Relaxed structures: ScBi2GaO6

In ScBi2GaO6, one Bi atom in 8 (site 1 of 2) was replaced by Ge, Cd or Pb. All runs used one cell of 40 atoms, in which the atoms and the lattice relaxed.

Ge substituting for Bi (site 1 of 2) in ScBi2GaO6 (R3), 1 in 8, spin-polarized, relaxed in PBEsol (VASP):
{"group": "R3", "cell": {"a": 11.203, "c": 14.039}, "sites": [["Bi", "3a", 0, 0, 0.4969], ["Bi", "9b", 0.0009, 0.4991, 0.9978], ["Bi", "9b", 0.1676, 0.8265, 0.8308], ["Ga", "3a", 0, 0, 0.7715], ["Ga", "9b", 0.0019, 0.5, 0.7765], ["Ge", "3a", 0, 0, 0.9663], ["O", "9b", 0.0452, 0.3722, 0.7131], ["O", "9b", 0.0489, 0.8755, 0.713], ["O", "9b", 0.0511, 0.6783, 0.2074], ["O", "9b", 0.0541, 0.1816, 0.2094], ["O", "9b", 0.1274, 0.4479, 0.2096], ["O", "9b", 0.128, 0.6725, 0.7129], ["O", "9b", 0.1463, 0.0345, 0.8801], ["O", "9b", 0.1619, 0.1156, 0.3782], ["Sc", "3a", 0, 0, 0.2749], ["Sc", "9b", 0.1676, 0.3355, 0.6107]]}

Cd substituting for Bi (site 1 of 2) in ScBi2GaO6 (R3), 1 in 8, relaxed in PBEsol (VASP):
{"group": "R3", "cell": {"a": 11.157, "c": 14.01}, "sites": [["Bi", "3a", 0, 0, 0.5006], ["Bi", "9b", 0.0014, 0.4981, 0.4973], ["Bi", "9b", 0.167, 0.337, 0.3339], ["Cd", "3a", 0, 0, 0.002], ["Ga", "3a", 0, 0, 0.7787], ["Ga", "9b", 0.0032, 0.5028, 0.778], ["O", "9b", 0.0461, 0.3753, 0.7111], ["O", "9b", 0.0471, 0.6805, 0.2084], ["O", "9b", 0.0473, 0.1807, 0.2107], ["O", "9b", 0.0488, 0.8747, 0.708], ["O", "9b", 0.1295, 0.4494, 0.209], ["O", "9b", 0.1369, 0.6729, 0.7135], ["O", "9b", 0.1582, 0.0376, 0.8648], ["O", "9b", 0.1619, 0.121, 0.3804], ["Sc", "3a", 0, 0, 0.2773], ["Sc", "9b", 0.1703, 0.8293, 0.608]]}

Pb substituting for Bi (site 1 of 2) in ScBi2GaO6 (R3), 1 in 8, spin-polarized, relaxed in PBEsol (VASP):
{"group": "R3", "cell": {"a": 11.216, "c": 14.018}, "sites": [["Bi", "3a", 0, 0, 0.498], ["Bi", "9b", 0.0027, 0.4991, 0.4983], ["Bi", "9b", 0.1664, 0.3339, 0.3319], ["Ga", "3a", 0, 0, 0.7778], ["Ga", "9b", 0.0005, 0.4997, 0.7783], ["O", "9b", 0.0485, 0.376, 0.7117], ["O", "9b", 0.0491, 0.8757, 0.7103], ["O", "9b", 0.0505, 0.1808, 0.2093], ["O", "9b", 0.0512, 0.6808, 0.2083], ["O", "9b", 0.127, 0.6713, 0.712], ["O", "9b", 0.1282, 0.4481, 0.2082], ["O", "9b", 0.1561, 0.0398, 0.8699], ["O", "9b", 0.1615, 0.1183, 0.3792], ["Pb", "3a", 0, 0, 0.0011], ["Sc", "3a", 0, 0, 0.2755], ["Sc", "9b", 0.1672, 0.3345, 0.6078]]}
